Computed properties of Na3AgF3Br (Pm-3m)

Na3AgF3Br was built from Na4Cl3Br (Pm-3m) by replacing 25% of the Na by Ag in an ordered pattern, then replacing Cl by F.

Method
Structure relaxed by r2SCAN in a DFT program. Relaxed separately: the hybrid HSE06 and PBEsol.

Computing times, on virtual CPUs of a shared AMD EPYC server
Method | k-points | One run
r2SCAN | 4×4×4 | 14 s on 1 CPU
PBEsol | 4×4×4 | 11 s on 1 CPU
r2SCAN0 | 3×3×3 | 25 s on 1 CPU
HSE06 | 3×3×3 | 21 s on 1 CPU
One run is the wall time to compute the 8-atom cell from scratch, at fixed geometry with those k-points, plus any analysis of its bands, orbitals and charges, which differs between methods. Semilocal runs correct the energies, forces and stresses of r2SCAN0 and HSE06 for a coarse k-mesh, and a single run's time leaves them out.

A machine-learned potential finds that this structure, once disturbed, distorts and gains at least 78 meV per atom. The formation energy's elemental references include the Br2 molecule. The HSE06 k-mesh is coarse, which can put its gap about 0.05 eV off.

Structure
The crystal is cubic (Pm-3m). Its primitive cell in POSCAR format:
Na3AgF3Br
1.0
5.1412 0 0
0 5.1412 0
0 0 5.1412
Ag Na F Br
1 3 3 1
Direct
0 0 0
0 0.5 0.5
0.5 0 0.5
0.5 0.5 0
0.5 0 0
0 0.5 0
0 0 0.5
0.5 0.5 0.5

Na has 2 Br at 2.57 and 4 F at 2.57 Å; Ag has 6 F at 2.57 Å.

Stability
At 0 K, r2SCAN finds it unstable, with imaginary vibration at the zone centre (down to 93i cm⁻¹).

Properties
Band gap (eV): r2SCAN gives 2.24, HSE06 gives 3.64, PBEsol gives 1.54
Formation energy (eV/atom): r2SCAN gives −2.034, HSE06 gives −1.935, PBEsol gives −1.799
Volume per atom (Å³): r2SCAN gives 16.99, HSE06 gives 17.57, PBEsol gives 16.98
Bulk modulus (GPa): HSE06 gives 36, PBEsol gives 38
Harmonic-mean electron mass (m_e): r2SCAN gives 0.476, HSE06 gives 0.480, PBEsol gives 0.445
Mean electronic permittivity: r2SCAN gives 2.46, PBEsol gives 2.71

In r2SCAN the gap is indirect; the valence edge is mainly Ag d and F p. r2SCAN0 typically makes a semiconductor's gap 0.7 eV too wide. The hybrid r2SCAN0 in a DFT program disagrees on the band gap, giving 4.76 eV.